Relaxed structures: MoNbCN

Hydrostatic pressure was applied to MoNbCN. The atoms and the lattice relaxed at each pressure.

MoNbCN (R3m), at 3 GPa, relaxed in PBE (VASP):
{"group": "R3m", "cell": {"a": 3.127, "c": 15.263}, "sites": [["C", "3a", 0, 0, 0.5027], ["Mo", "3a", 0, 0, 0.2373], ["N", "3a", 0, 0, 0.0051], ["Nb", "3a", 0, 0, 0.7549]]}

MoNbCN (R3m), at 6 GPa, relaxed in PBE (VASP):
{"group": "R3m", "cell": {"a": 3.118, "c": 15.195}, "sites": [["C", "3a", 0, 0, 0.4973], ["Mo", "3a", 0, 0, 0.7624], ["N", "3a", 0, 0, 0.9952], ["Nb", "3a", 0, 0, 0.2451]]}

MoNbCN (R3m), at 9 GPa, relaxed in PBE (VASP):
{"group": "R3m", "cell": {"a": 3.11, "c": 15.131}, "sites": [["C", "3a", 0, 0, 0.5026], ["Mo", "3a", 0, 0, 0.2379], ["N", "3a", 0, 0, 0.0046], ["Nb", "3a", 0, 0, 0.7548]]}

MoNbCN (R3m), at 12 GPa, relaxed in PBE (VASP):
{"group": "R3m", "cell": {"a": 3.102, "c": 15.07}, "sites": [["C", "3a", 0, 0, 0.5026], ["Mo", "3a", 0, 0, 0.2382], ["N", "3a", 0, 0, 0.0043], ["Nb", "3a", 0, 0, 0.7548]]}
